Relaxed structures: IrPt

In IrPt, one Ir atom in 16 was replaced by Cu or Rh. All runs used one cell of 32 atoms, in which the atoms and the lattice relaxed.

IrPt (P4/nmm), relaxed in HSE06:
{"group": "P4/nmm", "origin": 2, "cell": {"a": 2.726, "c": 7.845}, "sites": [["Ir", "2c", 0.25, 0.25, 0.1142], ["Pt", "2c", 0.25, 0.25, 0.6338]]}

IrPt (P4/nmm), relaxed in HISS:
{"group": "P4/nmm", "origin": 2, "cell": {"a": 2.715, "c": 7.825}, "sites": [["Ir", "2c", 0.25, 0.25, 0.886], ["Pt", "2c", 0.25, 0.25, 0.3657]]}

Cu substituting for Ir in IrPt (P4/nmm), 1 in 16, relaxed in r2SCAN:
{"group": "I4mm", "cell": {"a": 7.742, "c": 15.682}, "sites": [["Cu", "2a", 0, 0, 0.0639], ["Ir", "2a", 0, 0, 0.5674], ["Ir", "4b", 0, 0.5, 0.0684], ["Ir", "8c", 0.2486, 0.2486, 0.5669], ["Ir", "8d", 0, 0.2471, 0.1815], ["Ir", "8d", 0, 0.2508, 0.6835], ["Pt", "2a", 0, 0, 0.3076], ["Pt", "2a", 0, 0, 0.8096], ["Pt", "4b", 0, 0.5, 0.3082], ["Pt", "8c", 0.2499, 0.2499, 0.8091], ["Pt", "8d", 0, 0.2484, 0.9432], ["Pt", "8d", 0, 0.2518, 0.4404]]}

Cu substituting for Ir in IrPt (P4/nmm), 1 in 16, relaxed in PBEsol:
{"group": "I4mm", "cell": {"a": 7.711, "c": 15.589}, "sites": [["Cu", "2a", 0, 0, 0.0641], ["Ir", "2a", 0, 0, 0.5671], ["Ir", "4b", 0, 0.5, 0.0678], ["Ir", "8c", 0.2487, 0.2487, 0.5666], ["Ir", "8d", 0, 0.2475, 0.1819], ["Ir", "8d", 0, 0.2506, 0.6837], ["Pt", "2a", 0, 0, 0.308], ["Pt", "2a", 0, 0, 0.81], ["Pt", "4b", 0, 0.5, 0.3084], ["Pt", "8c", 0.2498, 0.2498, 0.8094], ["Pt", "8d", 0, 0.2485, 0.9427], ["Pt", "8d", 0, 0.2517, 0.4402]]}

Cu substituting for Ir in IrPt (P4/nmm), 1 in 16, relaxed in r2SCAN+SOC:
{"group": "I4mm", "cell": {"a": 7.749, "c": 15.668}, "sites": [["Cu", "2a", 0, 0, 0.0638], ["Ir", "2a", 0, 0, 0.5671], ["Ir", "4b", 0, 0.5, 0.0681], ["Ir", "8c", 0.2489, 0.2489, 0.5666], ["Ir", "8d", 0, 0.2475, 0.1818], ["Ir", "8d", 0, 0.2505, 0.6837], ["Pt", "2a", 0, 0, 0.3077], ["Pt", "2a", 0, 0, 0.8099], ["Pt", "4b", 0, 0.5, 0.3083], ["Pt", "8c", 0.2498, 0.2498, 0.8093], ["Pt", "8d", 0, 0.2486, 0.9429], ["Pt", "8d", 0, 0.2516, 0.4403]]}

Cu substituting for Ir in IrPt (P4/nmm), 1 in 16, relaxed in HSE06:
{"group": "I4mm", "cell": {"a": 7.7, "c": 15.664}, "sites": [["Cu", "2a", 0, 0, 0.0625], ["Ir", "2a", 0, 0, 0.5681], ["Ir", "4b", 0, 0.5, 0.0694], ["Ir", "8c", 0.2484, 0.2484, 0.5671], ["Ir", "8d", 0, 0.2467, 0.1811], ["Ir", "8d", 0, 0.2515, 0.6833], ["Pt", "2a", 0, 0, 0.3067], ["Pt", "2a", 0, 0, 0.8091], ["Pt", "4b", 0, 0.5, 0.3083], ["Pt", "8c", 0.2499, 0.2499, 0.8088], ["Pt", "8d", 0, 0.249, 0.9433], ["Pt", "8d", 0, 0.2518, 0.4408]]}

Cu substituting for Ir in IrPt (P4/nmm), 1 in 16, relaxed in HISS:
{"group": "I4mm", "cell": {"a": 7.668, "c": 15.631}, "sites": [["Cu", "2a", 0, 0, 0.0624], ["Ir", "2a", 0, 0, 0.5677], ["Ir", "4b", 0, 0.5, 0.0701], ["Ir", "8c", 0.2487, 0.2487, 0.567], ["Ir", "8d", 0, 0.2469, 0.1812], ["Ir", "8d", 0, 0.2514, 0.6833], ["Pt", "2a", 0, 0, 0.3062], ["Pt", "2a", 0, 0, 0.8087], ["Pt", "4b", 0, 0.5, 0.3082], ["Pt", "8c", 0.2498, 0.2498, 0.8087], ["Pt", "8d", 0, 0.2489, 0.9434], ["Pt", "8d", 0, 0.252, 0.441]]}

Rh substituting for Ir in IrPt (P4/nmm), 1 in 16, relaxed in r2SCAN:
{"group": "I4mm", "cell": {"a": 7.754, "c": 15.695}, "sites": [["Ir", "2a", 0, 0, 0.5678], ["Ir", "4b", 0, 0.5, 0.0677], ["Ir", "8c", 0.2491, 0.2491, 0.5674], ["Ir", "8d", 0, 0.2496, 0.1822], ["Ir", "8d", 0, 0.2502, 0.6827], ["Pt", "2a", 0, 0, 0.3082], ["Pt", "2a", 0, 0, 0.8091], ["Pt", "4b", 0, 0.5, 0.3081], ["Pt", "8c", 0.25, 0.25, 0.3087], ["Pt", "8d", 0, 0.2499, 0.9417], ["Pt", "8d", 0, 0.2504, 0.4411], ["Rh", "2a", 0, 0, 0.0676]]}

Rh substituting for Ir in IrPt (P4/nmm), 1 in 16, relaxed in PBEsol:
{"group": "I4mm", "cell": {"a": 7.722, "c": 15.602}, "sites": [["Ir", "2a", 0, 0, 0.5674], ["Ir", "4b", 0, 0.5, 0.0673], ["Ir", "8c", 0.2493, 0.2493, 0.5671], ["Ir", "8d", 0, 0.2496, 0.1826], ["Ir", "8d", 0, 0.2501, 0.683], ["Pt", "2a", 0, 0, 0.3085], ["Pt", "2a", 0, 0, 0.8094], ["Pt", "4b", 0, 0.5, 0.3085], ["Pt", "8c", 0.25, 0.25, 0.309], ["Pt", "8d", 0, 0.2499, 0.9414], ["Pt", "8d", 0, 0.2504, 0.4409], ["Rh", "2a", 0, 0, 0.0673]]}

Rh substituting for Ir in IrPt (P4/nmm), 1 in 16, relaxed in r2SCAN+SOC:
{"group": "I4mm", "cell": {"a": 7.762, "c": 15.676}, "sites": [["Ir", "2a", 0, 0, 0.5674], ["Ir", "4b", 0, 0.5, 0.0674], ["Ir", "8c", 0.2492, 0.2492, 0.5671], ["Ir", "8d", 0, 0.2497, 0.1825], ["Ir", "8d", 0, 0.25, 0.683], ["Pt", "2a", 0, 0, 0.3083], ["Pt", "2a", 0, 0, 0.8094], ["Pt", "4b", 0, 0.5, 0.3084], ["Pt", "8c", 0.25, 0.25, 0.3089], ["Pt", "8d", 0, 0.2499, 0.9415], ["Pt", "8d", 0, 0.2503, 0.4409], ["Rh", "2a", 0, 0, 0.0673]]}

Rh substituting for Ir in IrPt (P4/nmm), 1 in 16, relaxed in HSE06:
{"group": "I4mm", "cell": {"a": 7.708, "c": 15.681}, "sites": [["Ir", "2a", 0, 0, 0.5684], ["Ir", "4b", 0, 0.5, 0.0681], ["Ir", "8c", 0.2486, 0.2486, 0.5677], ["Ir", "8d", 0, 0.2493, 0.1816], ["Ir", "8d", 0, 0.2503, 0.6825], ["Pt", "2a", 0, 0, 0.3076], ["Pt", "2a", 0, 0, 0.8087], ["Pt", "4b", 0, 0.5, 0.3075], ["Pt", "8c", 0.2498, 0.2498, 0.3083], ["Pt", "8d", 0, 0.2497, 0.9423], ["Pt", "8d", 0, 0.2506, 0.4416], ["Rh", "2a", 0, 0, 0.0678]]}

Rh substituting for Ir in IrPt (P4/nmm), 1 in 16, relaxed in HISS:
{"group": "I4mm", "cell": {"a": 7.678, "c": 15.64}, "sites": [["Ir", "2a", 0, 0, 0.569], ["Ir", "4b", 0, 0.5, 0.0683], ["Ir", "8c", 0.248, 0.248, 0.5677], ["Ir", "8d", 0, 0.249, 0.1813], ["Ir", "8d", 0, 0.2506, 0.6826], ["Pt", "2a", 0, 0, 0.3072], ["Pt", "2a", 0, 0, 0.8086], ["Pt", "4b", 0, 0.5, 0.3073], ["Pt", "8c", 0.2496, 0.2496, 0.3081], ["Pt", "8d", 0, 0.2496, 0.9426], ["Pt", "8d", 0, 0.2507, 0.4418], ["Rh", "2a", 0, 0, 0.0675]]}
